Relaxed structures: ScGaAl

In ScGaAl, one Ga atom in 12 was replaced by Zn, Ge or Cd. All runs used one cell of 36 atoms, in which the atoms and the lattice relaxed.

ScGaAl (P-6m2), relaxed in PBEsol:
{"group": "P-6m2", "cell": {"a": 4.347, "c": 3.188}, "sites": [["Al", "1d", "1/3", "2/3", 0.5], ["Ga", "1b", 0, 0, 0.5], ["Sc", "1e", "2/3", "1/3", 0]]}

ScGaAl (P-6m2), relaxed in HSE06:
{"group": "P-6m2", "cell": {"a": 4.371, "c": 3.23}, "sites": [["Al", "1d", "1/3", "2/3", 0.5], ["Ga", "1b", 0, 0, 0.5], ["Sc", "1e", "2/3", "1/3", 0]]}

ScGaAl (P-6m2), relaxed in HISS:
{"group": "P-6m2", "cell": {"a": 4.351, "c": 3.229}, "sites": [["Al", "1f", "2/3", "1/3", 0.5], ["Ga", "1b", 0, 0, 0.5], ["Sc", "1c", "1/3", "2/3", 0]]}

Zn substituting for Ga in ScGaAl (P-6m2), 1 in 12, relaxed in r2SCAN:
{"group": "P-6m2", "cell": {"a": 8.7, "c": 9.724}, "sites": [["Al", "1e", "2/3", "1/3", 0], ["Al", "2i", "2/3", "1/3", 0.335], ["Al", "3j", 0.1646, 0.3291, 0], ["Al", "6n", 0.1665, 0.333, 0.3327], ["Ga", "2g", 0, 0, 0.3271], ["Ga", "3j", 0.0013, 0.5006, 0], ["Ga", "6n", 0.0001, 0.5001, 0.3327], ["Sc", "1d", "1/3", "2/3", 0.5], ["Sc", "2h", "1/3", "2/3", 0.166], ["Sc", "3k", 0.3317, 0.1658, 0.5], ["Sc", "6n", 0.3352, 0.1676, 0.1664], ["Zn", "1a", 0, 0, 0]]}

Zn substituting for Ga in ScGaAl (P-6m2), 1 in 12, relaxed in PBEsol:
{"group": "P-6m2", "cell": {"a": 8.684, "c": 9.574}, "sites": [["Al", "1e", "2/3", "1/3", 0], ["Al", "2i", "2/3", "1/3", 0.335], ["Al", "3j", 0.1644, 0.3287, 0], ["Al", "6n", 0.1665, 0.333, 0.333], ["Ga", "2g", 0, 0, 0.3274], ["Ga", "3j", 0.0014, 0.5007, 0], ["Ga", "6n", 0.0001, 0.5001, 0.3326], ["Sc", "1d", "1/3", "2/3", 0.5], ["Sc", "2h", "1/3", "2/3", 0.1661], ["Sc", "3k", 0.3318, 0.1659, 0.5], ["Sc", "6n", 0.3352, 0.1676, 0.1666], ["Zn", "1a", 0, 0, 0]]}

Zn substituting for Ga in ScGaAl (P-6m2), 1 in 12, relaxed in HSE06:
{"group": "P-6m2", "cell": {"a": 8.737, "c": 9.702}, "sites": [["Al", "1e", "2/3", "1/3", 0], ["Al", "2i", "2/3", "1/3", 0.3352], ["Al", "3j", 0.1647, 0.3295, 0], ["Al", "6n", 0.1665, 0.333, 0.3329], ["Ga", "2g", 0, 0, 0.3275], ["Ga", "3j", 0.0012, 0.5006, 0], ["Ga", "6n", 0.0002, 0.5001, 0.3325], ["Sc", "1d", "1/3", "2/3", 0.5], ["Sc", "2h", "1/3", "2/3", 0.1661], ["Sc", "3k", 0.3319, 0.1659, 0.5], ["Sc", "6n", 0.3353, 0.1677, 0.1666], ["Zn", "1a", 0, 0, 0]]}

Zn substituting for Ga in ScGaAl (P-6m2), 1 in 12, relaxed in HISS:
{"group": "P-6m2", "cell": {"a": 8.696, "c": 9.703}, "sites": [["Al", "1e", "2/3", "1/3", 0], ["Al", "2i", "2/3", "1/3", 0.3351], ["Al", "3j", 0.1648, 0.3296, 0], ["Al", "6n", 0.1665, 0.3329, 0.3328], ["Ga", "2g", 0, 0, 0.3273], ["Ga", "3j", 0.0012, 0.5006, 0], ["Ga", "6n", 0.0002, 0.5001, 0.3325], ["Sc", "1d", "1/3", "2/3", 0.5], ["Sc", "2h", "1/3", "2/3", 0.1661], ["Sc", "3k", 0.3318, 0.1659, 0.5], ["Sc", "6n", 0.3353, 0.1676, 0.1665], ["Zn", "1a", 0, 0, 0]]}

Ge substituting for Ga in ScGaAl (P-6m2), 1 in 12, relaxed in r2SCAN:
{"group": "P-6m2", "cell": {"a": 8.692, "c": 9.759}, "sites": [["Al", "1e", "2/3", "1/3", 0], ["Al", "2i", "2/3", "1/3", 0.3272], ["Al", "3j", 0.1674, 0.3347, 0], ["Al", "6n", 0.1666, 0.3333, 0.3335], ["Ga", "2g", 0, 0, 0.3521], ["Ga", "3j", 0.5006, 0.0012, 0], ["Ga", "6n", 0.5002, 0.0003, 0.3336], ["Ge", "1a", 0, 0, 0], ["Sc", "1d", "1/3", "2/3", 0.5], ["Sc", "2h", "1/3", "2/3", 0.1667], ["Sc", "3k", 0.3409, 0.1704, 0.5], ["Sc", "6n", 0.327, 0.1635, 0.1675]]}

Ge substituting for Ga in ScGaAl (P-6m2), 1 in 12, relaxed in PBEsol:
{"group": "P-6m2", "cell": {"a": 8.685, "c": 9.589}, "sites": [["Al", "1e", "2/3", "1/3", 0], ["Al", "2i", "2/3", "1/3", 0.3284], ["Al", "3j", 0.1675, 0.3351, 0], ["Al", "6n", "1/6", 0.3333, 0.3334], ["Ga", "2g", 0, 0, 0.3493], ["Ga", "3j", 0.5006, 0.0012, 0], ["Ga", "6n", 0.5002, 0.0003, 0.3334], ["Ge", "1a", 0, 0, 0], ["Sc", "1d", "1/3", "2/3", 0.5], ["Sc", "2h", "1/3", "2/3", 0.1668], ["Sc", "3k", 0.3392, 0.1696, 0.5], ["Sc", "6n", 0.3274, 0.1637, 0.1672]]}

Ge substituting for Ga in ScGaAl (P-6m2), 1 in 12, relaxed in HSE06:
{"group": "P-6m2", "cell": {"a": 8.731, "c": 9.723}, "sites": [["Al", "1e", "2/3", "1/3", 0], ["Al", "2i", "2/3", "1/3", 0.3271], ["Al", "3j", 0.1672, 0.3343, 0], ["Al", "6n", 0.1666, 0.3333, 0.3331], ["Ga", "2g", 0, 0, 0.3527], ["Ga", "3j", 0.5006, 0.0011, 0], ["Ga", "6n", 0.5002, 0.0004, 0.3336], ["Ge", "1a", 0, 0, 0], ["Sc", "1d", "1/3", "2/3", 0.5], ["Sc", "2h", "1/3", "2/3", 0.1666], ["Sc", "3k", 0.3409, 0.1705, 0.5], ["Sc", "6n", 0.3264, 0.1632, 0.1675]]}

Ge substituting for Ga in ScGaAl (P-6m2), 1 in 12, relaxed in HISS:
{"group": "P-6m2", "cell": {"a": 8.687, "c": 9.724}, "sites": [["Al", "1e", "2/3", "1/3", 0], ["Al", "2i", "2/3", "1/3", 0.3268], ["Al", "3j", 0.1671, 0.3343, 0], ["Al", "6n", 0.1666, 0.3333, 0.3329], ["Ga", "2g", 0, 0, 0.3535], ["Ga", "3j", 0.5006, 0.0011, 0], ["Ga", "6n", 0.5002, 0.0004, 0.3337], ["Ge", "1a", 0, 0, 0], ["Sc", "1d", "1/3", "2/3", 0.5], ["Sc", "2h", "1/3", "2/3", 0.1665], ["Sc", "3k", 0.3413, 0.1707, 0.5], ["Sc", "6n", 0.3264, 0.1632, 0.1675]]}

Cd substituting for Ga in ScGaAl (P-6m2), 1 in 12, relaxed in r2SCAN:
{"group": "P-6m2", "cell": {"a": 8.744, "c": 9.731}, "sites": [["Al", "1e", "2/3", "1/3", 0], ["Al", "2i", "2/3", "1/3", 0.3392], ["Al", "3j", 0.1694, 0.3387, 0], ["Al", "6n", 0.1665, 0.333, 0.3313], ["Cd", "1a", 0, 0, 0], ["Ga", "2g", 0, 0, 0.3298], ["Ga", "3j", 0.5004, 0.0008, 0], ["Ga", "6n", 0.0002, 0.5001, 0.3352], ["Sc", "1d", "1/3", "2/3", 0.5], ["Sc", "2h", "1/3", "2/3", 0.1673], ["Sc", "3k", 0.3292, 0.1646, 0.5], ["Sc", "6n", 0.3414, 0.1707, 0.1681]]}

Cd substituting for Ga in ScGaAl (P-6m2), 1 in 12, relaxed in PBEsol:
{"group": "P-6m2", "cell": {"a": 8.729, "c": 9.581}, "sites": [["Al", "1e", "2/3", "1/3", 0], ["Al", "2i", "2/3", "1/3", 0.3387], ["Al", "3j", 0.1691, 0.3383, 0], ["Al", "6n", 0.1666, 0.3331, 0.3316], ["Cd", "1a", 0, 0, 0], ["Ga", "2g", 0, 0, 0.3305], ["Ga", "3j", 0.5004, 0.0007, 0], ["Ga", "6n", 0.0001, 0.5001, 0.335], ["Sc", "1d", "1/3", "2/3", 0.5], ["Sc", "2h", "1/3", "2/3", 0.1673], ["Sc", "3k", 0.3294, 0.1647, 0.5], ["Sc", "6n", 0.3412, 0.1706, 0.1681]]}

Cd substituting for Ga in ScGaAl (P-6m2), 1 in 12, relaxed in HSE06:
{"group": "P-6m2", "cell": {"a": 8.78, "c": 9.709}, "sites": [["Al", "1e", "2/3", "1/3", 0], ["Al", "2i", "2/3", "1/3", 0.339], ["Al", "3j", 0.1692, 0.3384, 0], ["Al", "6n", 0.1666, 0.3331, 0.3315], ["Cd", "1a", 0, 0, 0], ["Ga", "2g", 0, 0, 0.3299], ["Ga", "3j", 0.5004, 0.0008, 0], ["Ga", "6n", 0.0001, 0.5001, 0.3349], ["Sc", "1d", "1/3", "2/3", 0.5], ["Sc", "2h", "1/3", "2/3", 0.1673], ["Sc", "3k", 0.3294, 0.1647, 0.5], ["Sc", "6n", 0.3413, 0.1707, 0.1681]]}

Cd substituting for Ga in ScGaAl (P-6m2), 1 in 12, relaxed in HISS:
{"group": "P-6m2", "cell": {"a": 8.741, "c": 9.706}, "sites": [["Al", "1e", "2/3", "1/3", 0], ["Al", "2i", "2/3", "1/3", 0.3389], ["Al", "3j", 0.1693, 0.3386, 0], ["Al", "6n", 0.1665, 0.3331, 0.3314], ["Cd", "1a", 0, 0, 0], ["Ga", "2g", 0, 0, 0.3299], ["Ga", "3j", 0.5004, 0.0008, 0], ["Ga", "6n", 0.0002, 0.5001, 0.335], ["Sc", "1d", "1/3", "2/3", 0.5], ["Sc", "2h", "1/3", "2/3", 0.1673], ["Sc", "3k", 0.3293, 0.1647, 0.5], ["Sc", "6n", 0.3414, 0.1707, 0.1681]]}
